Relaxed structures from a DFT study of interstitial Si in Nb2O5 (C2/c)

They can include metastable forms and reference structures, such as a clean host or a free molecule. Learned potentials proposed many of the starting structures, and made any amorphous part.

A periodic cell (Nb20O50Si, charge +2), relaxed in r2SCAN:
71
Lattice="6.3972 -7.3394 0.0298 -7.8231 -2.4465 5.3619 -4.9713 -7.3394 -5.4214" pbc="T T T"
Nb -0.825 -13.643 -4.331
O -5.336 -6.904 -4.153
Nb -3.632 -10.942 -4.023
Nb -3.651 -6.158 -4.031
O -1.724 -15.079 -3.389
O -1.737 -10.163 -3.331
O 2.156 -11.941 -2.876
O -4.285 -9.471 -2.851
O -0.603 -12.641 -2.564
O -7.085 -10.059 -2.511
O -0.726 -7.632 -2.505
O 3.164 -9.409 -2.06
O -3.261 -6.97 -2.032
O -3.291 -11.749 -1.717
Nb -1.062 -11.122 -1.697
Nb -4.317 -13.487 -1.374
O -6.055 -12.662 -1.386
Nb -7.82 -8.524 -1.401
Nb -1.323 -6.065 -1.384
Nb 2.262 -11.051 -1.28
O 0.506 -10.166 -1.344
Nb -4.235 -8.446 -1.319
O -6.029 -7.833 -1.296
O 0.366 -5.325 -1.277
Nb 2.249 -5.933 -1.078
O 3.989 -7.059 -0.881
O -2.443 -14.294 -0.714
O -8.888 -11.851 -0.731
O -2.476 -9.563 -0.672
O -2.397 -4.529 -0.693
O -4.973 -14.906 -0.182
O 1.475 -7.607 -0.158
O -4.987 -5.189 -0.233
O 1.393 -2.689 -0.173
O -4.781 -10.244 -0.126
Si -3.19 -11.002 -0.004
O -7.858 -14.404 0.139
O -1.606 -11.77 0.103
O -7.807 -9.486 0.178
O -1.412 -7.102 0.16
O -1.394 -2.199 0.171
O -10.396 -10.146 0.639
O -3.913 -12.444 0.652
O -3.945 -7.715 0.692
O -3.907 -2.824 0.673
O 2.417 -5.166 0.898
O -6.754 -6.847 1.25
O -6.909 -11.857 1.305
Nb -8.666 -10.957 1.26
Nb 1.432 -8.639 1.345
Nb -2.072 -8.52 1.349
Nb -8.546 -6.239 1.263
Nb -4.962 -6.149 1.346
O -0.333 -9.348 1.364
O -0.357 -4.479 1.412
Nb -2.12 -3.713 1.376
Nb -5.34 -10.914 1.66
O -3.091 -10.263 1.694
O -9.527 -7.709 1.975
O -3.164 -5.249 1.989
O -5.793 -9.39 2.531
O 0.738 -7.042 2.479
O -5.705 -4.612 2.455
O -8.505 -5.205 2.792
O -2.155 -7.625 2.919
O -4.662 -6.934 3.367
O -4.654 -2.081 3.376
Nb -2.758 -11.074 3.986
O -1.064 -10.196 3.984
Nb -5.696 -3.619 3.987
Nb -2.852 -6.034 4.059

A periodic cell (Nb20O50Si, charge +4), relaxed in r2SCAN:
71
Lattice="6.3972 -7.3394 0.0298 -7.8231 -2.4465 5.3619 -4.9713 -7.3394 -5.4214" pbc="T T T"
O -5.356 -6.871 -4.105
Nb -3.558 -6.178 -4.051
Nb -0.753 -13.537 -4.041
Nb -3.582 -11.102 -4.019
O -1.735 -15.078 -3.449
O -1.707 -10.229 -3.38
O 2.145 -11.97 -2.88
O -4.256 -9.512 -2.848
O -6.981 -10.053 -2.534
O -0.752 -7.673 -2.455
O -0.608 -12.723 -2.277
O -3.202 -11.862 -2.023
O 3.149 -9.447 -2.004
O -3.264 -6.988 -2.005
Nb -4.245 -13.404 -1.366
Nb 2.146 -10.962 -1.357
Nb -1.496 -10.755 -1.411
O 0.334 -10.249 -1.368
Nb -7.955 -8.767 -1.44
Nb -4.334 -8.483 -1.353
O 0.319 -5.336 -1.378
O -6.008 -12.702 -1.334
O -6.148 -7.609 -1.334
Nb -1.447 -6.121 -1.307
Nb 2.084 -6.083 -1.325
O -2.084 -14.226 -0.772
O -8.865 -11.876 -0.721
Si -6.797 -6.09 -0.74
O -2.551 -4.586 -0.651
O -2.503 -9.366 -0.642
O 3.924 -6.948 -0.636
O -5.246 -5.367 -0.343
O -4.754 -14.958 -0.184
O -5.02 -10.01 -0.197
O 1.377 -7.631 -0.205
O 1.391 -2.754 -0.142
O -1.299 -12.052 0.004
O -7.841 -14.374 0.249
O -7.839 -9.509 0.206
O -1.468 -2.166 0.165
O -1.442 -7.051 0.253
O -3.861 -12.562 0.674
O -10.356 -10.184 0.69
O -3.974 -7.672 0.705
O 2.443 -5.269 0.74
O -4.016 -2.862 0.686
O -6.767 -6.708 1.021
O -6.759 -11.776 1.31
Nb -8.546 -11.045 1.337
Nb -5.003 -11.015 1.333
Nb 1.372 -8.619 1.322
O -0.388 -4.479 1.337
Nb -2.115 -3.653 1.274
O -0.406 -9.338 1.356
Nb -2.161 -8.571 1.418
Nb -8.658 -6.142 1.434
Nb -4.83 -6.107 1.47
O -3.186 -10.145 2.031
O -9.552 -7.715 2.028
O -3.177 -5.214 2.001
O -5.706 -9.509 2.497
O 0.756 -7.083 2.546
O -5.737 -4.597 2.5
O -8.486 -5.146 2.914
O -2.174 -7.597 2.958
O -4.715 -6.961 3.352
O -4.701 -2.103 3.399
Nb -2.876 -10.893 4.028
O -1.097 -10.197 4.098
Nb -2.834 -6.073 4.132
Nb -5.768 -3.711 4.093

A periodic cell (Nb48O120Si, charge +4), relaxed in r2SCAN:
169
Lattice="-12.7944 0 -0.0595 -3.5454 7.3394 -10.813 -3.5454 -7.3394 -10.813" pbc="T T T"
O -17.432 -0.392 -20.962
O -7.43 0.471 -20.32
O -10.256 -0.359 -19.64
O -12.788 0.278 -19.145
O -15.632 -0.31 -18.747
O -11.751 -2.078 -18.26
O -18.139 0.379 -18.31
O -14.554 1.998 -17.651
Nb -9.95 -1.198 -17.568
Nb -6.378 -1.175 -17.584
O -8.167 -0.46 -17.596
Nb -16.333 1.239 -17.588
Nb -12.795 1.22 -17.591
O -17.375 -2.069 -16.963
O -17.359 2.8 -16.964
O -10.964 0.366 -16.943
O -7.096 2.169 -16.45
O -7.095 -2.723 -16.426
O -13.5 -0.284 -16.435
O -9.957 -2.158 -16.006
O -16.317 0.28 -16.048
O -9.91 2.742 -16.043
O -12.453 2.083 -15.568
O -12.457 -2.818 -15.534
O -6.062 -0.35 -15.54
O -8.891 -4.444 -14.907
Nb -10.666 -3.756 -14.931
Nb -7.087 -3.705 -14.897
O -15.289 -2.006 -14.916
Nb -17.087 -1.263 -14.912
Nb -13.526 -1.3 -14.909
O -8.876 0.461 -14.909
Nb -10.641 1.21 -14.923
Nb -7.094 1.201 -14.91
O -15.264 2.902 -14.919
Nb -17.046 3.64 -14.926
Nb -13.481 3.629 -14.923
O -5.296 -2.814 -14.206
O -11.616 -0.433 -14.248
O -5.29 2.084 -14.212
O -11.676 4.54 -14.243
O -14.148 -4.624 -13.743
O -7.809 -2.176 -13.729
O -14.146 0.266 -13.719
O -7.808 2.726 -13.734
O -14.209 5.162 -13.746
O -17.052 -5.178 -13.363
O -17.061 -0.282 -13.375
O -10.674 2.142 -13.358
O -17.06 4.617 -13.385
O -10.526 -2.942 -13.148
O -13.129 -2.084 -12.888
O -6.799 0.349 -12.852
O -13.179 2.807 -12.858
O -6.787 -4.543 -12.829
O -6.791 5.261 -12.839
Nb -11.456 -6.341 -12.265
Nb -11.412 -0.991 -12.309
Nb -7.807 -6.085 -12.188
O -9.66 -5.177 -12.154
Nb -4.975 -3.655 -12.168
Nb -14.188 -3.614 -12.228
O -15.952 -2.923 -12.235
Nb -7.774 -1.181 -12.201
O -9.588 -0.465 -12.21
Nb -14.232 1.302 -12.212
Nb -4.99 1.306 -12.217
O -16.002 2.019 -12.243
Nb -11.378 3.706 -12.181
Nb -7.813 3.707 -12.195
O -9.596 4.429 -12.196
Nb -14.262 6.07 -12.174
Nb -4.998 6.151 -12.17
O -12.007 -4.458 -11.639
Si -10.317 -3.661 -11.574
O -6.062 -2.13 -11.5
O -12.384 0.387 -11.5
O -6.001 2.815 -11.527
O -12.398 5.245 -11.538
O -8.764 -2.925 -11.172
O -14.896 -0.27 -11.052
O -14.692 -5.16 -11.042
O -8.512 2.155 -11.032
O -14.936 4.578 -11.049
O -8.576 7.106 -11.024
O -11.209 -2.293 -10.869
O -4.982 0.3 -10.66
O -11.376 -7.091 -10.629
O -4.959 -4.621 -10.631
O -11.368 2.737 -10.637
O -4.981 5.18 -10.63
O -13.779 -2.781 -10.19
O -7.528 -0.421 -10.155
O -13.893 2.075 -10.161
O -7.498 4.541 -10.15
O -7.486 -5.231 -10.126
O -10.285 -4.278 -9.819
Nb -14.896 -6.185 -9.511
Nb -5.688 -6.179 -9.471
O -3.871 -1.985 -9.488
Nb -14.893 -1.216 -9.497
Nb -5.624 -1.183 -9.524
O -10.303 0.46 -9.493
Nb -8.514 1.168 -9.501
O -3.916 2.894 -9.458
Nb -14.931 3.597 -9.48
Nb -5.705 3.636 -9.466
O -10.295 5.338 -9.485
Nb -12.096 6.032 -9.458
Nb -8.523 6.075 -9.5
Nb -12.171 -3.68 -9.412
Nb -8.357 -3.68 -9.352
Nb -12.072 1.224 -9.446
O -6.689 -2.789 -8.856
O -13.054 -5.26 -8.825
O -13.081 -0.355 -8.833
O -6.714 2.077 -8.831
O -13.113 4.501 -8.833
O -9.241 -2.143 -8.352
O -2.796 -4.603 -8.33
O -2.818 0.28 -8.301
O -9.228 2.724 -8.336
O -2.835 5.174 -8.301
O -5.665 -0.276 -7.954
O -5.698 -5.163 -7.942
O -11.999 -2.709 -7.917
O -12.064 2.171 -7.905
O -5.698 4.604 -7.922
O -8.246 -4.519 -7.493
O -14.554 -2.094 -7.485
O -14.603 2.807 -7.466
O -8.197 0.356 -7.448
Nb -6.339 -3.627 -6.771
Nb -2.791 -3.637 -6.781
O -4.589 -2.892 -6.778
Nb -9.234 -1.168 -6.793
Nb -12.797 -1.141 -6.772
O -11.002 -0.429 -6.782
Nb -6.404 1.261 -6.786
O -4.618 1.992 -6.777
Nb -12.798 3.728 -6.769
Nb -9.232 3.715 -6.813
O -11.01 4.45 -6.788
Nb -2.842 1.274 -6.749
O -7.406 -2.097 -6.135
O -13.821 0.377 -6.138
O -7.417 2.813 -6.102
O -9.962 2.163 -5.664
O -9.93 -2.723 -5.64
O -3.544 -0.279 -5.606
O -12.787 -2.156 -5.257
O -6.388 0.261 -5.265
O -12.802 2.744 -5.236
O -2.513 -2.808 -4.732
O -8.905 -0.365 -4.745
O -2.527 2.086 -4.724
O -5.317 -2.01 -4.096
Nb -7.086 -1.312 -4.132
Nb -3.519 -1.27 -4.076
O -11.736 0.458 -4.106
Nb -13.512 1.187 -4.098
Nb -9.951 1.181 -4.144
O -8.116 2.053 -3.489
O -1.757 -0.355 -3.396
O -4.283 0.296 -2.906
O -6.971 -0.295 -2.556
O -9.65 0.342 -2.038
O -12.453 -0.458 -1.402
O -2.493 0.379 -0.71

A periodic cell (Nb20O50Si, charge +4), relaxed in HSE06:
71
Lattice="6.3972 -7.3394 0.0298 -7.8231 -2.4465 5.3619 -4.9713 -7.3394 -5.4214" pbc="T T T"
O 1.054 -14.105 -4.088
Nb -3.537 -6.159 -4.051
Nb -0.755 -13.537 -4.041
Nb -3.568 -11.093 -4.002
O -1.717 -15.044 -3.455
O -1.705 -10.201 -3.349
O 2.176 -11.975 -2.825
O -4.245 -9.515 -2.773
O -7.045 -10.038 -2.609
O -0.779 -7.647 -2.532
O -0.61 -12.756 -2.299
O -3.215 -11.879 -2.032
O 3.138 -9.474 -2.01
O -3.265 -7.012 -2.012
Nb -7.959 -8.765 -1.455
Nb -4.254 -13.398 -1.36
Nb 2.151 -10.969 -1.354
Nb -1.494 -10.779 -1.428
O 0.323 -10.327 -1.373
O 0.326 -5.444 -1.352
O -6.023 -12.786 -1.348
Nb -4.31 -8.48 -1.338
O -6.13 -7.645 -1.311
Nb -1.463 -6.117 -1.323
Nb 2.102 -6.091 -1.303
O -2.076 -14.265 -0.772
O -8.861 -11.916 -0.713
Si -6.802 -6.106 -0.721
O -2.55 -4.598 -0.654
O -2.476 -9.409 -0.642
O 3.941 -6.981 -0.621
O -5.242 -5.372 -0.308
O -4.741 -14.926 -0.126
O -4.978 -9.983 -0.121
O 1.418 -7.612 -0.129
O 1.441 -2.729 -0.063
O -1.317 -12.076 -0.048
O -7.865 -9.543 0.128
O -1.509 -2.191 0.105
O -7.879 -14.39 0.169
O -1.48 -7.069 0.172
O -3.869 -12.535 0.67
O -10.353 -10.144 0.682
O -3.969 -7.642 0.711
O -4.022 -2.827 0.672
O 2.449 -5.237 0.758
O -6.781 -6.668 1.021
Nb -2.137 -3.649 1.248
O -6.755 -11.663 1.316
Nb -8.559 -11.032 1.323
Nb 1.395 -8.607 1.339
O -0.39 -4.368 1.337
Nb -4.989 -10.995 1.354
O -0.394 -9.23 1.375
Nb -2.167 -8.571 1.402
Nb -8.681 -6.128 1.4
Nb -4.832 -6.117 1.464
O -3.175 -10.116 2.048
O -9.549 -7.679 2.033
O -3.213 -5.196 1.961
O -5.668 -9.524 2.577
O 0.792 -7.091 2.618
O -5.712 -4.632 2.578
O -8.533 -5.149 2.846
O -2.204 -7.577 2.879
O -4.731 -6.988 3.33
O -4.683 -2.13 3.4
Nb -2.892 -10.913 4.025
O -1.101 -10.32 4.099
Nb -2.86 -6.089 4.109
Nb -5.748 -3.72 4.105

A periodic cell (Nb20O50Si, charge +3, net moment 1 μB), relaxed in HSE06:
71
Lattice="6.3972 -7.3394 0.0298 -7.8231 -2.4465 5.3619 -4.9713 -7.3394 -5.4214" pbc="T T T"
Nb -0.746 -13.537 -4.065
O -5.337 -6.773 -4.11
Nb -3.53 -6.158 -4.059
Nb -3.579 -11.087 -4.004
O -1.723 -15.042 -3.456
O -1.705 -10.184 -3.362
O 2.174 -11.965 -2.838
O -4.244 -9.502 -2.771
O -7.032 -10.012 -2.595
O -0.778 -7.631 -2.542
O -0.63 -12.739 -2.325
O -3.225 -11.866 -2.045
O 3.14 -9.485 -2.002
O -3.263 -7.006 -2.011
Nb -7.961 -8.747 -1.471
Nb -4.25 -13.397 -1.377
Nb -1.494 -10.757 -1.448
O 0.324 -10.306 -1.387
O 0.335 -5.429 -1.36
O -6.011 -12.8 -1.345
Nb 2.128 -11.016 -1.335
Nb -4.314 -8.466 -1.334
O -6.137 -7.632 -1.33
Nb -1.454 -6.113 -1.322
Nb 2.118 -6.07 -1.301
O -2.114 -14.248 -0.811
O -8.849 -11.901 -0.688
O -2.473 -9.399 -0.66
Si -6.799 -6.072 -0.746
O 3.947 -6.991 -0.607
O -2.551 -4.611 -0.641
O -5.264 -5.336 -0.369
O -4.746 -14.932 -0.137
O -1.342 -12.054 -0.071
O -4.979 -9.982 -0.122
O 1.43 -7.607 -0.135
O 1.445 -2.725 -0.066
O -7.873 -9.518 0.125
O -1.505 -2.206 0.106
O -7.862 -14.384 0.195
O -1.459 -7.068 0.166
O -3.881 -12.533 0.659
O -10.358 -10.138 0.679
O -3.943 -7.667 0.701
O -4.013 -2.837 0.689
O 2.443 -5.235 0.763
O -6.827 -6.668 0.952
O -6.752 -11.648 1.319
Nb -8.547 -11.02 1.309
Nb 1.398 -8.608 1.33
O -0.384 -4.364 1.341
Nb -2.178 -3.718 1.313
Nb -4.977 -10.982 1.363
O -0.385 -9.235 1.356
Nb -2.17 -8.573 1.409
Nb -8.694 -6.126 1.374
Nb -4.887 -6.172 1.465
O -3.171 -10.119 2.029
O -9.557 -7.678 2.024
O -3.133 -5.182 2.045
O -5.648 -9.508 2.571
O 0.783 -7.092 2.598
O -5.704 -4.66 2.591
O -8.529 -5.162 2.827
O -2.172 -7.592 2.885
O -4.687 -2.129 3.393
O -4.642 -7.008 3.453
Nb -2.921 -10.966 4.048
O -1.104 -10.345 4.083
Nb -2.877 -6.085 4.114
Nb -5.76 -3.715 4.095

A periodic cell (Nb20O50Si, charge +2), relaxed in HSE06:
71
Lattice="6.3972 -7.3394 0.0298 -7.8231 -2.4465 5.3619 -4.9713 -7.3394 -5.4214" pbc="T T T"
Nb -0.893 -13.618 -4.352
O 1.059 -14.138 -4.152
Nb -3.643 -10.921 -4.005
Nb -3.663 -6.17 -4.02
O -1.724 -15.047 -3.378
O -1.73 -10.134 -3.321
O 2.193 -11.977 -2.808
O -4.256 -9.484 -2.801
O -0.661 -12.587 -2.595
O -7.135 -10.042 -2.58
O -0.762 -7.595 -2.578
O 3.158 -9.436 -2.07
O -3.288 -7.007 -2.049
O -3.32 -11.782 -1.723
Nb -1.086 -11.118 -1.71
O -6.072 -12.779 -1.391
Nb -7.837 -8.524 -1.4
Nb -1.307 -6.055 -1.398
Nb -4.311 -13.496 -1.337
Nb 2.289 -11.061 -1.279
O 0.513 -10.28 -1.349
Nb -4.236 -8.453 -1.314
O -6.035 -7.924 -1.304
O 0.37 -5.431 -1.242
Nb 2.322 -5.954 -1.045
O 4.021 -7.1 -0.868
O -2.426 -14.324 -0.696
O -8.88 -11.883 -0.723
O -2.497 -9.571 -0.674
O -2.403 -4.551 -0.693
O -4.933 -5.17 -0.165
O -4.933 -14.888 -0.104
O -4.77 -10.249 -0.089
O 1.523 -7.59 -0.089
O 1.422 -2.672 -0.102
Si -3.193 -11.004 -0.006
O -7.911 -14.421 0.066
O -1.619 -11.765 0.065
O -7.859 -9.506 0.109
O -1.457 -7.124 0.079
O -1.419 -2.216 0.103
O -10.387 -10.124 0.638
O -3.895 -12.44 0.651
O -3.962 -7.688 0.673
O -3.912 -2.792 0.664
O 2.381 -5.128 0.894
O -6.91 -11.739 1.317
Nb -8.688 -10.949 1.255
Nb -2.079 -8.513 1.312
O -6.751 -6.754 1.253
Nb -8.549 -6.227 1.257
Nb -4.948 -6.15 1.344
O -0.318 -9.233 1.366
Nb 1.458 -8.621 1.366
O -0.382 -4.363 1.392
Nb -2.161 -3.7 1.366
Nb -5.312 -10.906 1.679
O -3.065 -10.232 1.696
O -9.499 -7.67 1.993
O -3.163 -5.229 1.992
O -5.655 -4.632 2.522
O -5.733 -9.433 2.565
O 0.772 -7.05 2.563
O -8.534 -5.192 2.744
O -2.191 -7.622 2.835
O -4.665 -6.966 3.354
O -4.655 -2.105 3.372
Nb -2.747 -11.095 3.975
O -1.038 -10.312 4.002
Nb -2.877 -6.053 4.032
Nb -5.656 -3.634 3.997

A periodic cell (Nb20O50Si, charge +4), relaxed in DD-RSH-CAM:
71
Lattice="6.3972 -7.3394 0.0298 -7.8231 -2.4465 5.3619 -4.9713 -7.3394 -5.4214" pbc="T T T"
O 1.059 -14.065 -4.093
Nb -0.756 -13.532 -4.039
Nb -3.565 -11.083 -3.99
Nb -3.532 -6.15 -4.046
O -1.713 -15.035 -3.453
O -1.702 -10.193 -3.336
O 2.189 -11.982 -2.809
O -4.237 -9.518 -2.745
O -7.068 -10.03 -2.633
O -0.793 -7.635 -2.556
O -0.61 -12.776 -2.298
O -3.215 -11.886 -2.036
O 3.136 -9.486 -2.018
O -3.264 -7.02 -2.019
Nb -7.959 -8.765 -1.463
Nb -4.258 -13.399 -1.354
O -6.028 -12.82 -1.351
Nb 2.151 -10.975 -1.352
Nb -1.496 -10.787 -1.429
O 0.321 -10.358 -1.378
Nb -4.306 -8.478 -1.327
O -6.129 -7.654 -1.302
Nb -1.466 -6.123 -1.333
Nb 2.108 -6.096 -1.291
O 0.328 -5.485 -1.343
O -2.061 -14.276 -0.773
O -8.86 -11.929 -0.707
Si -6.804 -6.116 -0.721
O -2.555 -4.606 -0.65
O -2.469 -9.422 -0.635
O 3.946 -6.994 -0.611
O -5.251 -5.383 -0.304
O -4.721 -14.911 -0.105
O -1.319 -12.094 -0.074
O -4.962 -9.967 -0.097
O 1.435 -7.602 -0.104
O 1.464 -2.718 -0.037
O -7.898 -14.401 0.145
O -7.876 -9.557 0.103
O -1.496 -7.076 0.148
O -1.528 -2.204 0.083
O -3.867 -12.521 0.665
O -10.351 -10.129 0.675
O -3.966 -7.63 0.707
O -4.026 -2.818 0.663
O 2.452 -5.226 0.764
O -6.788 -6.649 1.01
Nb -2.143 -3.645 1.237
O -6.754 -11.621 1.318
Nb -8.561 -11.023 1.315
Nb 1.403 -8.6 1.348
O -0.389 -4.326 1.338
Nb -4.987 -10.982 1.364
O -0.391 -9.187 1.382
Nb -2.17 -8.563 1.393
Nb -8.688 -6.121 1.388
Nb -4.838 -6.113 1.461
O -9.548 -7.664 2.04
O -3.227 -5.189 1.95
O -3.172 -10.105 2.056
O -5.65 -9.534 2.605
O 0.81 -7.097 2.643
O -5.7 -4.648 2.601
O -8.547 -5.144 2.822
O -2.221 -7.565 2.854
O -4.737 -6.999 3.319
O -4.678 -2.141 3.396
Nb -2.897 -10.921 4.02
O -1.102 -10.366 4.101
Nb -2.868 -6.098 4.101
Nb -5.742 -3.726 4.112

A periodic cell (Nb20O50Si, charge +3, net moment 1 μB), relaxed in DD-RSH-CAM:
71
Lattice="6.3972 -7.3394 0.0298 -7.8231 -2.4465 5.3619 -4.9713 -7.3394 -5.4214" pbc="T T T"
O 1.065 -14.073 -4.085
Nb -0.746 -13.532 -4.064
Nb -3.524 -6.15 -4.054
Nb -3.577 -11.079 -3.993
O -1.72 -15.034 -3.454
O -1.704 -10.176 -3.35
O 2.189 -11.97 -2.823
O -4.236 -9.506 -2.745
O -7.053 -10.001 -2.619
O -0.793 -7.621 -2.566
O -0.631 -12.757 -2.324
O -3.226 -11.873 -2.05
O 3.139 -9.496 -2.009
O -3.262 -7.013 -2.018
Nb -1.496 -10.764 -1.452
Nb -7.962 -8.746 -1.478
Nb -4.256 -13.398 -1.371
O 0.321 -10.336 -1.394
O -6.018 -12.837 -1.346
Nb 2.126 -11.023 -1.333
Nb -4.311 -8.464 -1.325
O -6.136 -7.639 -1.32
Nb -1.456 -6.119 -1.331
Nb 2.126 -6.077 -1.286
O 0.339 -5.47 -1.35
O -2.099 -14.257 -0.811
O -8.848 -11.916 -0.68
O -2.467 -9.412 -0.655
Si -6.8 -6.077 -0.747
O 3.951 -7.004 -0.596
O -2.557 -4.621 -0.636
O -5.274 -5.342 -0.376
O -4.724 -14.918 -0.115
O -1.344 -12.07 -0.098
O -4.965 -9.966 -0.1
O 1.445 -7.601 -0.109
O 1.466 -2.715 -0.04
O -7.885 -9.531 0.1
O -1.473 -7.075 0.141
O -1.523 -2.218 0.085
O -7.881 -14.395 0.172
O -3.877 -12.519 0.654
O -10.357 -10.124 0.672
O -3.94 -7.654 0.693
O -4.018 -2.831 0.682
O 2.445 -5.226 0.769
O -6.832 -6.646 0.94
O -6.75 -11.605 1.322
Nb -8.55 -11.012 1.3
Nb 1.404 -8.602 1.34
O -0.385 -4.325 1.345
Nb -2.185 -3.714 1.305
Nb -4.974 -10.968 1.373
O -0.384 -9.194 1.362
Nb -2.174 -8.565 1.399
Nb -8.701 -6.119 1.363
Nb -4.889 -6.162 1.456
O -3.169 -10.107 2.036
O -9.555 -7.664 2.03
O -3.136 -5.171 2.045
O -5.629 -9.516 2.6
O 0.8 -7.098 2.623
O -5.69 -4.673 2.612
O -8.542 -5.157 2.803
O -2.192 -7.582 2.86
O -4.651 -7.019 3.445
O -4.681 -2.141 3.39
Nb -2.925 -10.975 4.043
O -1.104 -10.39 4.085
Nb -2.89 -6.097 4.104
Nb -5.755 -3.723 4.101

A periodic cell (Nb20O50Si, charge +2), relaxed in DD-RSH-CAM:
71
Lattice="6.3972 -7.3394 0.0298 -7.8231 -2.4465 5.3619 -4.9713 -7.3394 -5.4214" pbc="T T T"
Nb -0.912 -13.605 -4.359
O 1.055 -14.106 -4.165
Nb -3.646 -10.916 -3.997
Nb -3.673 -6.172 -4.013
O -1.725 -15.037 -3.373
O -1.726 -10.12 -3.309
O 2.209 -11.993 -2.789
O -4.244 -9.499 -2.786
O -0.684 -12.578 -2.609
O -7.15 -10.034 -2.602
O -0.778 -7.577 -2.598
O 3.154 -9.45 -2.081
O -3.311 -7.021 -2.07
O -3.333 -11.79 -1.71
Nb -1.094 -11.122 -1.716
O -6.077 -12.821 -1.388
O 0.519 -10.326 -1.356
Nb -7.841 -8.528 -1.405
Nb -1.296 -6.053 -1.405
Nb -4.309 -13.503 -1.32
Nb 2.302 -11.07 -1.275
Nb -4.235 -8.456 -1.313
O -6.037 -7.965 -1.3
O 0.374 -5.462 -1.226
Nb 2.341 -5.965 -1.035
O 4.028 -7.109 -0.854
O -2.414 -14.333 -0.682
O -8.88 -11.894 -0.718
O -2.515 -9.576 -0.673
O -2.402 -4.559 -0.689
O -4.906 -14.873 -0.073
O -4.756 -10.261 -0.072
O 1.546 -7.58 -0.062
O -4.91 -5.161 -0.143
O 1.435 -2.666 -0.075
O -7.936 -14.432 0.039
O -1.633 -11.753 0.047
Si -3.193 -11.005 -0.007
O -1.484 -7.139 0.047
O -7.88 -9.515 0.086
O -1.431 -2.223 0.077
O -3.876 -12.436 0.648
O -10.389 -10.116 0.634
O -3.975 -7.68 0.658
O -3.91 -2.781 0.66
O 2.374 -5.12 0.882
Nb -8.699 -10.941 1.25
O -6.75 -6.712 1.248
O -6.915 -11.692 1.327
Nb -2.081 -8.507 1.294
Nb -8.551 -6.222 1.256
Nb -4.944 -6.147 1.349
O -0.314 -9.191 1.362
Nb 1.466 -8.612 1.378
O -0.39 -4.324 1.386
Nb -2.173 -3.691 1.36
Nb -5.304 -10.899 1.687
O -3.053 -10.224 1.682
O -9.477 -7.655 2.014
O -3.163 -5.219 2.001
O -5.64 -4.64 2.544
O -5.71 -9.441 2.58
O 0.792 -7.058 2.593
O -8.546 -5.177 2.729
O -2.211 -7.615 2.805
O -4.665 -6.977 3.348
O -4.655 -2.116 3.363
Nb -2.744 -11.1 3.968
O -1.031 -10.351 4.009
Nb -2.885 -6.062 4.02
Nb -5.643 -3.644 4.003
